Relaxed structures: YCuO2

The amount of Rh in YCuO2 was varied, by putting it in place of one Cu atom in cells of 28 and 16 atoms. In each cell the atoms and the lattice relaxed.

YCuO2 (R-3m), relaxed in r2SCAN+D3(BJ)-ATM:
{"group": "R-3m", "cell": {"a": 3.522, "c": 16.981}, "sites": [["Cu", "3b", 0, 0, 0.5], ["O", "6c", 0, 0, 0.3937], ["Y", "3a", 0, 0, 0]]}

Rh substituting for Cu in YCuO2 (R-3m), 14.3% Rh, spin-polarized, relaxed in HSE06:
{"group": "R-3", "cell": {"a": 9.353, "c": 17.135}, "sites": [["Cu", "18f", 0.0523, 0.2444, 0.1665], ["O", "6c", 0, 0, 0.3886], ["O", "18f", 0.0477, 0.2402, 0.2731], ["O", "18f", 0.0503, 0.2387, 0.0599], ["Rh", "3b", 0, 0, 0.5], ["Y", "3a", 0, 0, 0], ["Y", "18f", 0.0475, 0.2407, 0.67]]}

Rh substituting for Cu in YCuO2 (R-3m), 14.3% Rh, spin-polarized, relaxed in PBEsol:
{"group": "R-3", "cell": {"a": 9.315, "c": 16.913}, "sites": [["Cu", "18f", 0.0593, 0.8039, 0.6665], ["O", "6c", 0, 0, 0.1117], ["O", "18f", 0.0481, 0.8066, 0.7731], ["O", "18f", 0.0517, 0.8124, 0.5597], ["Rh", "3a", 0, 0, 0], ["Y", "3b", 0, 0, 0.5], ["Y", "18f", 0.0475, 0.8066, 0.1711]]}

Rh substituting for Cu in YCuO2 (R-3m), 14.3% Rh, spin-polarized, relaxed in r2SCAN:
{"group": "R-3", "cell": {"a": 9.366, "c": 17.064}, "sites": [["Cu", "18f", 0.0541, 0.8069, 0.6664], ["O", "6c", 0, 0, 0.1125], ["O", "18f", 0.0481, 0.8063, 0.7727], ["O", "18f", 0.0515, 0.8123, 0.56], ["Rh", "3a", 0, 0, 0], ["Y", "3b", 0, 0, 0.5], ["Y", "18f", 0.0475, 0.807, 0.171]]}

Rh substituting for Cu in YCuO2 (R-3m), 25% Rh, spin-polarized, relaxed in HSE06:
{"group": "R-3m", "cell": {"a": 7.088, "c": 17.188}, "sites": [["Cu", "9d", 0, 0.5, 0.5], ["O", "6c", 0, 0, 0.3894], ["O", "18h", 0.0004, 0.5002, 0.393], ["Rh", "3b", 0, 0, 0.5], ["Y", "3a", 0, 0, 0], ["Y", "9e", 0, 0.5, 0]]}

Rh substituting for Cu in YCuO2 (R-3m), 25% Rh, spin-polarized, relaxed in PBEsol:
{"group": "R-3m", "cell": {"a": 7.058, "c": 16.964}, "sites": [["Cu", "9d", 0, 0.5, 0.5], ["O", "6c", 0, 0, 0.3888], ["O", "18h", 0.0001, 0.5001, 0.3929], ["Rh", "3b", 0, 0, 0.5], ["Y", "3a", 0, 0, 0], ["Y", "9e", 0, 0.5, 0]]}

Rh substituting for Cu in YCuO2 (R-3m), 25% Rh, spin-polarized, relaxed in r2SCAN:
{"group": "R-3m", "cell": {"a": 7.101, "c": 17.121}, "sites": [["Cu", "9d", 0, 0.5, 0.5], ["O", "6c", 0, 0, 0.3885], ["O", "18h", 0, 0.5, 0.6067], ["Rh", "3b", 0, 0, 0.5], ["Y", "3a", 0, 0, 0], ["Y", "9e", 0, 0.5, 0]]}

Rh substituting for Cu in YCuO2 (R-3m), 25% Rh, spin-polarized, relaxed in r2SCAN+D3(BJ)-ATM:
{"group": "R-3m", "cell": {"a": 7.08, "c": 17.102}, "sites": [["Cu", "9d", 0, 0.5, 0.5], ["O", "6c", 0, 0, 0.3886], ["O", "18h", 0, 0.5, 0.6067], ["Rh", "3b", 0, 0, 0.5], ["Y", "3a", 0, 0, 0], ["Y", "9e", 0, 0.5, 0]]}
